Relaxed structures from a DFT study of interstitial Ru in HfO2 (Pca21)

They can include metastable forms and reference structures, such as a clean host or a free molecule. Learned potentials proposed many of the starting structures, and made any amorphous part.

A periodic cell (Hf32O64Ru, charge +4, atomic moments summing to 1.9 μB), relaxed in r2SCAN:
97
Lattice="10.4923 0 0 5.2462 -10.0601 0 5.2462 0 -10.1175" pbc="T T T"
Hf 13.331 -6.203 -10.103
Hf 18.538 -6.247 -10.116
Hf 10.685 -3.802 -10.11
Hf 13.312 -1.178 -10.107
O 14.563 -9.851 -8.85
O 20.015 -9.924 -8.867
O 11.918 -5.172 -8.861
O 17.186 -5.243 -8.855
O 9.275 -4.85 -8.883
O 14.529 -4.795 -8.882
O 6.754 -0.128 -8.875
O 11.904 -0.186 -8.844
O 16.288 -7.75 -8.483
O 11.135 -7.759 -8.405
O 5.999 -2.925 -8.389
O 8.582 -2.24 -8.417
O 13.745 -7.141 -8.308
O 11.186 -2.848 -8.305
O 13.867 -2.164 -8.336
O 8.512 -7.315 -8.232
Hf 12.948 -8.863 -7.559
Hf 15.516 -6.106 -7.618
Hf 10.404 -5.946 -7.637
Hf 7.709 -3.875 -7.625
Hf 12.943 -3.802 -7.603
Hf 5.106 -1.431 -7.535
Hf 10.17 -1.211 -7.538
Hf 17.592 -8.818 -7.422
Ru 9.719 -8.705 -7.404
O 19.03 -10.019 -6.48
O 11.091 -9.806 -6.493
O 8.547 -0.137 -6.387
O 16.336 -9.931 -6.301
O 6.458 -5.179 -6.32
O 11.723 -5.168 -6.316
O 9.097 -4.88 -6.336
O 14.324 -4.789 -6.319
O 9.807 -7.338 -6.007
O 7.037 -2.722 -5.968
O 14.986 -7.225 -5.923
O 12.362 -2.766 -5.856
O 9.733 -2.273 -5.762
O 4.517 -2.195 -5.769
O 7.06 -7.775 -5.662
O 12.389 -7.827 -5.733
Hf 13.35 -6.192 -5.071
Hf 8.041 -6.144 -5.049
Hf 5.434 -3.873 -5.049
Hf 10.719 -3.845 -5.019
Hf 8.059 -1.365 -4.889
Hf 13.288 -1.262 -4.939
Hf 15.796 -8.658 -4.759
Hf 10.742 -8.656 -4.664
O 6.743 -0.093 -3.86
O 9.384 -9.955 -3.846
O 14.605 -9.988 -3.757
O 6.725 -5.216 -3.783
O 11.978 -5.228 -3.786
O 9.319 -4.865 -3.797
O 14.598 -4.874 -3.772
O 11.991 -0.11 -3.826
O 8.929 -7.385 -3.535
O 14.118 -7.389 -3.447
O 6.137 -2.78 -3.377
O 11.337 -2.832 -3.309
O 3.452 -2.237 -3.253
O 8.718 -2.263 -3.164
O 6.159 -7.805 -3.102
O 11.463 -7.776 -3.06
Hf 7.847 -8.899 -2.567
Hf 13.108 -8.922 -2.474
Hf 5.133 -6.163 -2.452
Hf 10.382 -6.136 -2.478
Hf 7.751 -3.883 -2.474
Hf 13.023 -3.883 -2.5
Hf 5.17 -1.207 -2.535
Hf 10.432 -1.229 -2.494
O 9.186 -9.877 -1.305
O 11.784 -5.242 -1.256
O 3.876 -4.878 -1.251
O 9.152 -4.847 -1.274
O 1.35 -0.211 -1.326
O 6.571 -0.225 -1.31
O 14.452 -9.886 -1.226
O 6.509 -5.191 -1.244
O 9.784 -7.221 -0.805
O 1.945 -2.846 -0.769
O 4.587 -2.175 -0.785
O 7.255 -7.891 -0.738
O 12.491 -7.944 -0.685
O 4.556 -7.236 -0.744
O 7.198 -2.842 -0.716
O 9.835 -2.171 -0.702
Hf 5.564 -8.919 -0.159
Hf 10.681 -8.918 -0.068
Hf 10.717 -3.864 -0.038
Hf 2.844 -1.157 -0.011

A periodic cell (Hf32O64Ru, charge -2), relaxed in r2SCAN:
97
Lattice="10.4923 0 0 5.2462 -10.0601 0 5.2462 0 -10.1175" pbc="T T T"
Hf 13.213 -1.254 -10.062
Hf 8.082 -1.226 -10.094
O 10.09 -6.81 -9.975
Hf 18.514 -6.175 -10.022
Hf 11.184 -8.808 -9.835
O 11.899 -5.205 -8.867
O 14.507 -4.823 -8.896
O 14.573 -9.888 -8.82
O 19.83 -9.897 -8.828
O 17.092 -5.209 -8.85
O 9.202 -4.694 -8.83
O 11.923 -0.177 -8.84
O 6.784 -0.273 -8.711
O 13.811 -7.219 -8.398
O 11.241 -2.842 -8.366
O 16.465 -7.882 -8.331
O 5.963 -2.856 -8.307
O 8.609 -2.164 -8.266
O 13.847 -2.197 -8.256
O 8.464 -7.068 -8.044
O 11.277 -7.949 -7.938
Hf 18.217 -8.894 -7.572
Hf 10.289 -6.186 -7.629
Hf 15.57 -6.196 -7.634
Hf 12.939 -3.866 -7.581
Hf 7.689 -3.843 -7.569
Hf 5.107 -1.177 -7.555
Hf 10.354 -1.202 -7.58
Hf 13.071 -8.864 -7.423
O 6.457 -5.243 -6.357
O 14.363 -4.858 -6.39
O 9.099 -9.877 -6.309
O 14.383 -9.935 -6.29
O 11.714 -5.22 -6.343
O 9.104 -4.821 -6.317
O 6.49 -0.19 -6.28
O 11.739 -0.202 -6.323
O 15.02 -7.263 -5.91
O 7.19 -7.925 -5.755
O 9.837 -7.172 -5.755
O 12.429 -2.869 -5.778
O 7.172 -2.843 -5.795
O 9.826 -2.199 -5.79
O 4.562 -2.17 -5.743
O 12.514 -7.942 -5.605
Hf 10.673 -8.871 -5.09
Hf 15.935 -8.89 -5.072
Hf 8.061 -6.211 -5.083
Hf 13.353 -6.138 -5.05
Hf 5.431 -3.901 -5.016
Hf 10.671 -3.873 -5.038
Hf 8.063 -1.202 -5.026
Hf 13.311 -1.197 -5.041
O 6.781 -5.105 -3.91
O 14.426 -4.686 -3.884
O 9.296 -9.854 -3.796
O 14.568 -9.866 -3.818
O 11.909 -5.239 -3.8
O 9.338 -4.876 -3.795
O 6.655 -0.236 -3.788
O 11.915 -0.206 -3.786
O 13.902 -7.141 -3.353
O 6.009 -7.887 -3.348
O 11.163 -7.879 -3.303
O 8.589 -7.21 -3.28
O 8.635 -2.234 -3.312
O 11.214 -2.854 -3.227
O 5.957 -2.835 -3.242
O 3.308 -2.123 -3.203
Hf 12.912 -8.795 -2.658
Hf 7.721 -8.906 -2.592
Hf 7.69 -3.87 -2.582
Hf 12.978 -3.888 -2.55
Hf 10.342 -6.207 -2.532
Hf 5.083 -1.158 -2.526
Hf 10.317 -1.15 -2.47
Hf 5.023 -6.689 -2.057
O 8.69 -0.192 -1.499
O 6.475 -5.209 -1.316
O 11.684 -5.17 -1.286
O 3.834 -4.966 -1.291
O 9.097 -4.788 -1.297
O 9.02 -9.848 -1.235
O 1.27 -0.209 -1.195
O 6.293 -0.16 -1.22
O 7.095 -7.697 -0.934
O 12.178 -7.762 -0.824
O 9.698 -7.183 -0.751
O 1.961 -2.891 -0.686
O 7.146 -2.884 -0.74
O 4.535 -2.218 -0.728
O 9.816 -2.164 -0.67
Ru 14.302 -8.444 -0.564
Hf 8.066 -6.083 -0.054
Hf 10.609 -8.867 -0.004
Hf 5.398 -3.919 -0.042
Hf 10.686 -3.834 -0.014

A periodic cell (Hf64O128Ru, charge +2), relaxed in r2SCAN:
193
Lattice="0 10.0601 10.1175 0 10.0601 -10.1175 -10.4923 10.0601 0" pbc="T T T"
O -1.008 10.135 -8.907
O -6.458 15.305 -8.852
O -3.813 14.898 -8.839
O -7.152 17.951 -8.312
O -1.896 12.826 -8.241
Hf -5.46 13.976 -7.576
Hf -8.034 16.271 -7.605
Hf -0.22 8.696 -7.535
Hf -3.141 11.271 -7.465
Ru -0.619 11.45 -7.36
O -1.783 10.049 -6.458
O -9.665 20.225 -6.453
O -4.045 14.914 -6.31
O -6.678 15.317 -6.308
O -6.78 20.244 -6.285
O -8.65 17.398 -5.871
O -0.76 7.847 -5.754
O -5.984 12.94 -5.8
O -0.675 12.902 -5.833
O -3.335 17.277 -5.782
O -5.939 17.927 -5.752
O -3.409 12.285 -5.707
O -8.543 22.34 -5.743
Hf -7.709 13.926 -5.056
Hf -2.53 8.843 -4.988
Hf -5.186 11.291 -4.958
Hf -2.469 13.961 -5.043
Hf -10.328 16.249 -5.038
Hf -5.061 16.256 -5.034
Hf -7.616 18.858 -4.942
Hf -10.224 21.415 -4.82
O -1.199 5.229 -3.783
O -3.835 9.905 -3.768
O -6.47 10.228 -3.753
O -1.178 10.23 -3.849
O -9.076 14.912 -3.786
O -3.817 14.899 -3.779
O -6.451 15.279 -3.778
O -1.214 15.285 -3.799
O -3.803 19.938 -3.772
O -9.001 19.988 -3.83
O -9.072 24.972 -3.785
O -6.391 20.287 -3.748
O -7.129 12.892 -3.293
O -1.848 12.882 -3.315
O -9.738 17.306 -3.285
O -1.906 17.946 -3.262
O -7.121 22.975 -3.26
O -1.902 7.883 -3.23
O -4.536 12.253 -3.19
O -4.52 17.261 -3.245
O -7.112 17.918 -3.212
O -9.704 22.349 -3.107
Hf -0.17 3.85 -2.515
Hf -2.79 6.199 -2.513
Hf -5.411 8.88 -2.497
Hf -0.162 8.888 -2.527
Hf -8.026 11.23 -2.54
Hf -2.791 11.251 -2.518
Hf -5.419 13.934 -2.492
Hf -0.178 13.973 -2.491
Hf -8.043 16.242 -2.5
Hf -2.79 16.284 -2.51
Hf -5.355 18.939 -2.484
Hf -7.956 21.312 -2.471
O -1.415 5.214 -1.26
O -4.021 9.876 -1.251
O -1.398 10.26 -1.293
O -9.29 14.918 -1.255
O -4.035 14.924 -1.254
O -6.667 15.279 -1.25
O -1.414 15.279 -1.266
O -9.261 19.938 -1.291
O -9.27 24.965 -1.257
O -6.647 10.262 -1.239
O -4.006 19.939 -1.244
O -6.624 20.303 -1.239
O -8.552 12.259 -0.773
O -0.715 17.934 -0.752
O -0.718 2.847 -0.725
O -3.323 7.209 -0.717
O -5.932 7.888 -0.714
O -0.703 7.904 -0.741
O -3.314 12.243 -0.723
O -5.949 12.934 -0.703
O -0.703 12.928 -0.719
O -8.582 17.282 -0.729
O -3.334 17.293 -0.726
O -5.95 17.952 -0.699
O -8.539 22.275 -0.668
O -3.334 22.299 -0.71
O -5.962 22.967 -0.741
O -8.565 27.33 -0.717
Hf -10.248 11.222 -0.092
Hf -2.45 3.854 -0.012
Hf -5.059 6.212 0.005
Hf -7.678 8.893 0.018
Hf -2.451 8.91 0
Hf -5.062 11.24 0.01
Hf -7.693 13.925 0.014
Hf -2.446 13.915 0.023
Hf -10.316 16.305 -0.002
Hf -5.076 16.278 0.023
Hf -2.437 18.945 0.009
Hf -7.704 18.962 0.009
Hf -10.314 21.301 -0.004
Hf -5.09 21.292 -0.01
Hf -7.695 23.976 0.02
Hf -10.318 26.319 -0.017
O -8.958 9.979 1.241
O -1.21 10.259 1.249
O -1.224 5.228 1.25
O -3.821 9.873 1.278
O -6.399 10.268 1.307
O -3.833 14.906 1.268
O -9.059 14.969 1.267
O -6.451 15.286 1.271
O -1.198 15.273 1.261
O -9.089 19.938 1.258
O -3.847 19.927 1.287
O -6.467 20.328 1.284
O -9.077 24.968 1.265
O -9.716 12.434 1.674
O -4.642 22.371 1.75
O -9.758 27.312 1.749
O -4.546 7.205 1.815
O -1.922 7.891 1.795
O -4.532 12.255 1.801
O -7.156 12.926 1.802
O -1.923 12.929 1.821
O -9.805 17.272 1.816
O -4.557 17.265 1.818
O -1.92 17.886 1.761
O -7.191 17.961 1.796
O -9.811 22.3 1.804
O -7.199 23.021 1.835
Hf -0.124 4.055 2.521
Hf -2.813 6.238 2.535
Hf -5.421 8.884 2.548
Hf -0.185 8.904 2.531
Hf -2.807 11.249 2.538
Hf -5.411 13.923 2.532
Hf -0.172 13.921 2.536
Hf -2.818 16.239 2.534
Hf -8.025 16.298 2.547
Hf -8.067 21.313 2.537
Hf -7.985 11.258 2.556
Hf -5.478 18.93 2.551
O -1.415 5.234 3.793
O -4.092 9.901 3.811
O -1.455 10.249 3.787
O -9.278 14.947 3.81
O -4.046 14.905 3.804
O -6.659 15.283 3.799
O -1.426 15.287 3.8
O -9.342 19.961 3.785
O -6.78 20.304 3.825
O -9.285 25.01 3.797
O -4.288 20.014 3.855
O -0.719 7.897 4.341
O -5.952 12.901 4.318
O -0.714 12.934 4.341
O -8.598 17.286 4.33
O -3.375 17.289 4.301
O -6.002 17.925 4.332
O -8.606 22.33 4.336
O -3.331 12.241 4.352
Hf -2.459 8.9 5.066
Hf -5.067 11.258 5.102
Hf -7.668 13.948 5.083
Hf -2.453 13.918 5.068
Hf -10.318 16.311 5.09
Hf -5.085 16.271 5.063
Hf -7.733 18.948 5.079
Hf -10.337 21.309 5.06
O -1.207 10.256 6.323
O -3.825 14.916 6.331
O -6.439 15.287 6.336
O -9.088 19.946 6.317
O -4.51 17.294 6.844
O -4.516 12.245 6.879
O -1.906 12.928 6.87
O -9.771 17.274 6.87
O -7.15 17.943 6.88
O -9.777 22.294 6.878
Hf -0.178 8.888 7.58
Hf -2.773 11.245 7.599
Hf -5.402 13.927 7.603
Hf -8.022 16.273 7.61
O -9.257 19.914 8.827
O -1.393 10.255 8.854
O -4.017 14.898 8.866
O -6.641 15.281 8.861

A periodic cell (Hf64O128Ru, charge +4, atomic moments summing to 1.9 μB), relaxed in r2SCAN:
193
Lattice="0 10.0601 10.1175 0 10.0601 -10.1175 -10.4923 10.0601 0" pbc="T T T"
O -1.212 10.245 -8.876
O -9.095 19.907 -8.872
O -3.835 14.896 -8.848
O -6.455 15.274 -8.847
O -1.919 12.918 -8.294
O -7.196 17.943 -8.317
Hf -0.191 8.887 -7.596
Hf -2.805 11.232 -7.577
Hf -5.411 13.905 -7.588
Hf -8.023 16.284 -7.565
O -1.451 10.228 -6.327
O -4.049 14.891 -6.32
O -6.666 15.252 -6.319
O -9.34 19.934 -6.335
O -6.783 20.306 -6.282
O -0.728 7.863 -5.784
O -3.334 12.228 -5.766
O -5.973 12.849 -5.835
O -0.711 12.922 -5.771
O -8.598 17.256 -5.777
O -3.392 17.282 -5.827
O -6.016 17.898 -5.804
O -8.616 22.314 -5.79
Hf -2.459 8.882 -5.052
Hf -5.091 16.25 -5.056
Hf -10.335 21.288 -5.059
Hf -5.058 11.245 -5.003
Hf -7.664 13.919 -5.031
Hf -2.452 13.897 -5.047
Hf -10.317 16.302 -5.017
Hf -7.735 18.93 -5.049
O -1.23 5.195 -3.803
O -3.795 9.857 -3.766
O -1.203 10.236 -3.783
O -9.079 14.876 -3.784
O -3.827 14.9 -3.788
O -6.44 15.262 -3.784
O -1.196 15.267 -3.778
O -9.086 19.921 -3.811
O -3.837 19.963 -3.759
O -9.071 24.954 -3.787
O -6.382 10.194 -3.744
O -6.471 20.261 -3.748
O -1.9 7.865 -3.264
O -7.096 12.881 -3.278
O -4.506 17.287 -3.293
O -7.104 22.91 -3.316
O -4.501 12.224 -3.239
O -1.903 12.907 -3.242
O -9.776 17.237 -3.237
O -7.148 17.92 -3.242
O -1.914 17.923 -3.223
O -9.772 22.271 -3.232
O -9.66 12.283 -3.021
Hf -8.014 21.262 -2.555
Hf -0.17 3.927 -2.472
Hf -2.788 6.21 -2.513
Hf -5.338 8.851 -2.481
Hf -0.173 8.86 -2.544
Hf -7.911 11.228 -2.453
Hf -2.764 11.222 -2.514
Hf -5.398 13.909 -2.517
Hf -0.169 13.883 -2.512
Hf -2.794 16.241 -2.513
Hf -8.008 16.255 -2.508
Hf -5.412 18.915 -2.492
O -1.407 5.2 -1.271
O -9.256 14.881 -1.254
O -4.014 14.877 -1.251
O -6.631 15.259 -1.259
O -1.413 15.256 -1.268
O -9.241 19.886 -1.314
O -4.01 19.925 -1.252
O -9.284 24.965 -1.26
O -3.988 9.849 -1.241
O -6.6 10.213 -1.235
O -1.375 10.239 -1.23
O -6.642 20.313 -1.232
O -5.966 12.876 -0.758
O -8.556 22.318 -0.785
O -3.308 22.301 -0.751
O -0.709 2.85 -0.734
O -3.321 7.217 -0.724
O -5.944 7.87 -0.698
O -0.716 7.861 -0.745
O -3.333 12.219 -0.71
O -0.714 12.895 -0.717
O -8.56 17.255 -0.726
O -3.326 17.251 -0.721
O -5.93 17.932 -0.719
O -0.703 17.945 -0.749
O -5.949 22.977 -0.708
O -8.581 27.32 -0.727
O -8.515 12.174 -0.641
Hf -10.211 21.264 -0.159
Hf -2.445 3.838 0.036
Hf -5.073 6.198 0.023
Hf -2.433 8.842 0.013
Hf -7.701 8.881 0.005
Hf -10.308 11.22 -0.014
Hf -5.089 11.208 -0.026
Hf -7.692 13.894 0.022
Hf -2.47 13.909 -0.039
Hf -10.308 16.24 -0.026
Hf -5.059 16.257 0.002
Hf -7.669 18.938 0.022
Hf -2.455 18.957 -0.001
Hf -5.057 21.282 0.012
Hf -7.675 23.978 0
Hf -10.315 26.356 -0.02
O -1.246 15.284 1.229
O -8.905 20.102 1.211
O -1.199 5.211 1.263
O -3.833 9.857 1.289
O -6.464 10.246 1.282
O -0.927 10.164 1.268
O -9.078 14.891 1.265
O -3.816 14.872 1.282
O -6.464 15.297 1.262
O -3.812 19.917 1.281
O -6.371 20.32 1.325
O -9.068 24.993 1.259
O -4.671 12.304 1.735
O -9.746 17.24 1.708
O -9.787 22.455 1.723
O -4.54 7.204 1.804
O -1.886 7.848 1.802
O -9.816 12.22 1.798
O -7.204 12.95 1.841
O -4.548 17.245 1.814
O -7.146 17.939 1.791
O -1.924 17.933 1.791
O -4.521 22.311 1.785
O -7.182 22.979 1.793
O -9.812 27.291 1.823
O -1.906 12.765 1.869
Hf -0.169 3.841 2.538
Hf -2.823 6.161 2.537
Hf -8.072 11.233 2.528
Hf -5.478 13.978 2.541
Hf -0.117 14.18 2.474
Hf -8.032 16.259 2.496
Hf -2.829 16.295 2.533
Hf -5.487 8.841 2.553
Hf -5.419 18.93 2.551
Hf -7.952 21.317 2.577
Hf -0.183 8.569 2.702
Hf -3.238 11.266 2.661
Ru -0.652 11.404 2.717
O -1.804 10.059 3.631
O -9.771 20.316 3.612
O -1.429 5.215 3.803
O -4.06 14.904 3.811
O -9.28 14.962 3.8
O -1.422 15.213 3.782
O -6.696 15.314 3.811
O -4.103 19.948 3.819
O -6.816 20.199 3.838
O -9.3 24.986 3.809
O -4.307 9.944 3.873
O -0.676 12.746 4.134
O -8.751 17.507 4.144
O -5.988 12.933 4.309
O -3.34 17.257 4.336
O -0.808 7.813 4.42
O -3.428 12.283 4.403
O -5.96 17.892 4.36
O -8.581 22.322 4.416
Hf -2.565 8.824 5.146
Hf -7.708 13.901 5.055
Hf -2.505 13.957 5.08
Hf -10.334 16.202 5.1
Hf -5.072 16.24 5.087
Hf -5.213 11.291 5.179
Hf -7.608 18.827 5.191
Hf -10.25 21.46 5.458
O -9.002 20.006 6.247
O -1.173 10.165 6.253
O -3.808 14.869 6.342
O -6.449 15.253 6.342
O -1.712 12.769 6.66
O -9.714 17.296 6.808
O -4.497 12.259 6.915
O -4.514 17.234 6.872
O -7.102 17.889 6.908
Hf -0.162 8.848 7.596
Hf -2.784 11.232 7.602
Hf -5.413 13.916 7.63
Hf -8.033 16.219 7.623
O -1.386 10.243 8.813
O -9.241 19.91 8.803
O -4.03 14.916 8.861
O -6.657 15.265 8.864

A periodic cell (Hf64O128Ru), relaxed in r2SCAN:
193
Lattice="0 10.0601 10.1175 0 10.0601 -10.1175 -10.4923 10.0601 0" pbc="T T T"
O -3.83 14.908 -8.855
O -6.449 15.281 -8.857
O -1.243 10.262 -8.848
O -9.224 19.712 -8.73
O -1.936 12.935 -8.282
O -7.162 17.921 -8.261
Hf -0.232 8.841 -7.552
Hf -2.798 11.232 -7.581
Hf -5.413 13.919 -7.589
Hf -8.054 16.246 -7.568
O -1.439 10.231 -6.307
O -4.034 14.905 -6.325
O -6.656 15.273 -6.325
O -9.332 19.917 -6.255
O -3.325 12.23 -5.77
O -5.943 12.915 -5.789
O -0.714 12.919 -5.772
O -8.571 17.252 -5.754
O -3.332 17.274 -5.789
O -0.728 7.86 -5.732
O -5.947 17.944 -5.748
O -8.607 22.306 -5.748
Hf -5.069 11.236 -5.053
Hf -7.685 13.912 -5.052
Hf -2.449 13.913 -5.053
Hf -2.466 8.872 -5.035
Hf -10.314 16.248 -5.041
Hf -5.069 16.255 -5.049
Hf -7.705 18.942 -5.036
Hf -10.339 21.307 -5.021
O -1.184 5.205 -3.774
O -3.835 9.87 -3.789
O -6.451 10.24 -3.806
O -1.213 10.243 -3.783
O -9.06 14.899 -3.778
O -3.822 14.91 -3.8
O -6.453 15.288 -3.802
O -1.207 15.282 -3.791
O -9.073 19.94 -3.77
O -3.831 19.935 -3.786
O -6.45 20.315 -3.795
O -9.072 24.968 -3.789
O -4.51 12.237 -3.253
O -7.121 12.899 -3.28
O -1.892 12.914 -3.259
O -9.781 17.28 -3.253
O -7.16 22.98 -3.253
O -1.917 7.89 -3.222
O -4.536 17.267 -3.247
O -7.158 17.971 -3.233
O -1.918 17.955 -3.246
O -9.786 22.295 -3.224
Hf -8.09 11.237 -2.622
Hf -2.767 11.226 -2.551
Hf -0.151 3.836 -2.491
Hf -2.787 6.203 -2.51
Hf -5.434 8.872 -2.504
Hf -0.158 8.899 -2.521
Hf -5.39 13.92 -2.539
Hf -0.157 13.928 -2.517
Hf -8.047 16.297 -2.541
Hf -2.79 16.27 -2.527
Hf -5.406 18.957 -2.522
Hf -8.032 21.3 -2.516
O -1.419 5.213 -1.25
O -4.01 9.866 -1.257
O -6.783 10.205 -1.316
O -1.393 10.261 -1.259
O -4.001 14.932 -1.278
O -9.305 15.001 -1.267
O -6.637 15.348 -1.291
O -1.39 15.305 -1.267
O -9.276 19.941 -1.257
O -4.039 19.945 -1.261
O -6.652 20.319 -1.267
O -9.272 24.974 -1.26
O -8.673 12.495 -0.973
O -3.213 12.273 -0.76
O -0.707 2.841 -0.69
O -3.321 7.208 -0.711
O -5.972 7.877 -0.728
O -0.691 7.9 -0.723
O -5.802 13.024 -0.722
O -0.662 12.954 -0.702
O -8.564 17.285 -0.705
O -3.323 17.281 -0.723
O -5.933 17.973 -0.702
O -0.709 17.956 -0.702
O -8.555 22.296 -0.711
O -3.332 22.3 -0.719
O -5.946 22.985 -0.722
O -8.606 27.343 -0.726
Hf -2.448 3.848 0.013
Hf -5.077 6.209 -0.002
Hf -2.417 8.882 0.008
Hf -2.412 13.966 0.001
Hf -7.716 14.108 -0.023
Hf -10.337 16.295 0.019
Hf -5.047 16.29 -0.007
Hf -7.687 18.961 0.006
Hf -2.451 18.97 0.003
Hf -10.304 21.309 0.01
Hf -5.073 21.303 0.006
Hf -7.689 23.984 0.004
Hf -10.316 26.336 0.016
Hf -7.738 8.87 0.086
Hf -10.279 11.217 0.064
Hf -4.805 11.287 0.074
Ru -7.279 11.553 0.185
O -6.267 10.138 1.239
O -1.205 5.222 1.274
O -3.693 9.904 1.307
O -1.151 10.246 1.277
O -9.09 14.923 1.274
O -3.833 14.906 1.261
O -6.461 15.306 1.261
O -1.216 15.282 1.269
O -9.054 19.942 1.264
O -3.841 19.93 1.268
O -6.445 20.317 1.265
O -9.074 24.943 1.265
O -4.522 7.211 1.8
O -1.888 7.869 1.801
O -7.213 12.892 1.794
O -1.894 12.921 1.795
O -9.775 17.272 1.818
O -4.54 17.26 1.815
O -1.939 17.938 1.813
O -7.164 17.961 1.823
O -9.773 22.296 1.825
O -4.537 22.296 1.81
O -7.153 22.981 1.807
O -9.842 12.206 1.86
O -4.478 12.263 1.857
O -9.827 27.245 1.871
Hf -2.788 6.199 2.53
Hf -0.154 8.886 2.536
Hf -5.42 13.936 2.535
Hf -0.164 13.92 2.53
Hf -2.802 16.256 2.543
Hf -5.413 18.952 2.528
Hf -8.026 21.299 2.531
Hf -0.188 3.863 2.551
Hf -5.383 8.851 2.583
Hf -8.162 11.152 2.602
Hf -2.724 11.258 2.588
Hf -8.044 16.291 2.554
O -1.417 5.218 3.8
O -4.034 9.886 3.812
O -6.683 10.227 3.789
O -1.4 10.228 3.806
O -9.289 14.908 3.8
O -4.048 14.895 3.794
O -6.665 15.268 3.785
O -1.417 15.27 3.803
O -9.269 19.925 3.782
O -4.045 19.93 3.799
O -6.653 20.305 3.79
O -9.282 24.944 3.809
O -0.704 7.883 4.345
O -5.961 12.91 4.316
O -0.722 12.896 4.309
O -8.575 17.262 4.346
O -3.335 17.256 4.345
O -5.952 17.935 4.329
O -8.563 22.282 4.343
O -3.315 12.233 4.38
Hf -10.325 21.284 5.032
Hf -2.448 8.881 5.08
Hf -5.079 11.241 5.069
Hf -7.698 13.918 5.068
Hf -2.436 13.917 5.087
Hf -10.323 16.269 5.075
Hf -5.075 16.266 5.071
Hf -7.681 18.942 5.052
O -1.206 10.255 6.322
O -3.821 14.916 6.323
O -6.448 15.275 6.318
O -9.091 19.913 6.298
O -7.156 17.937 6.848
O -9.807 22.306 6.785
O -4.54 12.243 6.867
O -1.909 12.928 6.892
O -9.792 17.266 6.877
O -4.539 17.275 6.875
Hf -0.18 8.895 7.607
Hf -2.789 11.237 7.597
Hf -5.416 13.921 7.595
Hf -8.046 16.275 7.6
O -1.433 10.243 8.849
O -6.661 15.283 8.847
O -9.334 19.99 8.841
O -4.042 14.911 8.851
